Relaxed structures: Ni2B

Films of Ni2B with (100) faces were cut to different thicknesses. Each has the bulk's composition, and bare surfaces. The in-plane lattice was held at the bulk's, and all atoms relaxed.

The (100) surface of Ni2B (I4/mcm), 5.0 Å film, relaxed in PBE:
12
Lattice="4.9735 0 0 0 4.2674 0 0 0 17.1754" pbc="T T F"
Ni 3.823 0 6.615
Ni 1.151 2.134 6.615
B 2.487 1.067 7.527
B 2.487 3.201 7.527
Ni 0.822 0 7.991
Ni 4.152 2.134 7.991
Ni 3.308 0 9.185
Ni 1.665 2.134 9.185
B 0 1.067 9.648
B 0 3.201 9.648
Ni 1.336 0 10.561
Ni 3.637 2.134 10.561

The (100) surface of Ni2B (I4/mcm), 7.5 Å film, relaxed in PBE:
18
Lattice="4.9735 0 0 0 4.2674 0 0 0 19.6622" pbc="T T F"
Ni 3.89 0 6.604
Ni 1.084 2.134 6.604
B 2.487 1.067 7.453
B 2.487 3.201 7.453
Ni 0.841 0 8.055
Ni 4.133 2.134 8.055
Ni 3.374 0 9.066
Ni 1.6 2.134 9.066
B 0 1.067 9.831
B 0 3.201 9.831
Ni 1.6 0 10.596
Ni 3.374 2.134 10.596
Ni 4.133 0 11.607
Ni 0.841 2.134 11.607
B 2.487 1.067 12.209
B 2.487 3.201 12.209
Ni 1.084 0 13.058
Ni 3.89 2.134 13.058

The (100) surface of Ni2B (I4/mcm), 9.9 Å film, relaxed in PBE:
24
Lattice="4.9735 0 0 0 4.2674 0 0 0 22.149" pbc="T T F"
Ni 3.888 0 6.594
Ni 1.086 2.134 6.594
B 2.487 1.067 7.444
B 2.487 3.201 7.444
Ni 0.833 0 8.062
Ni 4.141 2.134 8.062
Ni 3.354 0 9.047
Ni 1.619 2.134 9.047
B 0 1.067 9.822
B 0 3.201 9.822
Ni 1.619 0 10.646
Ni 3.355 2.134 10.646
Ni 4.105 0 11.503
Ni 0.868 2.134 11.503
B 2.487 1.067 12.327
B 2.487 3.201 12.327
Ni 0.867 0 13.102
Ni 4.106 2.134 13.102
Ni 3.319 0 14.087
Ni 1.654 2.134 14.087
B 0 1.067 14.705
B 0 3.201 14.705
Ni 1.401 0 15.555
Ni 3.572 2.134 15.555
